Computed properties of Ta2WCrN2 (P4mm)

Ta2WCrN2 was modelled from Nb2WCrN2 (P4mm; itself made from NbCrN by substitution) by replacing Nb by Ta.

We optimised the atoms and lattice with plane-wave PBE in VASP, keeping the symmetry. For comparison we relaxed it with the machine-learned potential PET-OMat-S, r2SCAN (our DFT code) and PBEsol (our DFT code).

Computing times, on virtual CPUs of a shared Intel Xeon (Granite Rapids) server
Method | k-points | One run
PBE (VASP) | 13×13×5 | not given
PBEsol (our DFT code) | 13×13×5 | 13 s on 1 CPU
r2SCAN (our DFT code) | 13×13×5 | 29 s on 1 CPU
PET-OMat-S | n/a | under 1 s on 1 CPU
One run is the wall time to compute the 6-atom cell from scratch, at fixed geometry with those k-points, plus any analysis of its bands, orbitals and charges, which differs between methods.

The density of states is a broadened average over interpolated bands, and can be 20% or more from the value at the Fermi level itself. The properties listed below are for a state with no moment on Cr.

{"space_group": "P4mm (No. 99)", "abc_angstrom": [3.056, 3.056, 7.642], "angles": [90, 90, 90], "sites": [["N", "1a", 0, 0, 0.8746], ["N", "1b", 0.5, 0.5, 0.132], ["Cr", "1b", 0.5, 0.5, 0.4007], ["Ta", "1b", 0.5, 0.5, 0.8326], ["Ta", "1a", 0, 0, 0.175], ["W", "1a", 0, 0, 0.5851]]}

At 0 K, PET-OMat-S finds no imaginary vibration in a supercell of 24 atoms.

Method | Formation energy (eV/atom) | Volume per atom (Å³) | Bulk modulus (GPa) | Density of states at E_F (states/eV per atom)
PBE | −0.749 | 11.89 | n/a | 0.28
PET-OMat-S | −0.754 | 11.92 | 309 | n/a
r2SCAN | −0.832 | 11.70 | n/a | 0.27
PBEsol | −0.878 | 11.53 | n/a | 0.27

It has no band gap in PBE, and the states at the Fermi level are mainly Ta d and Cr d.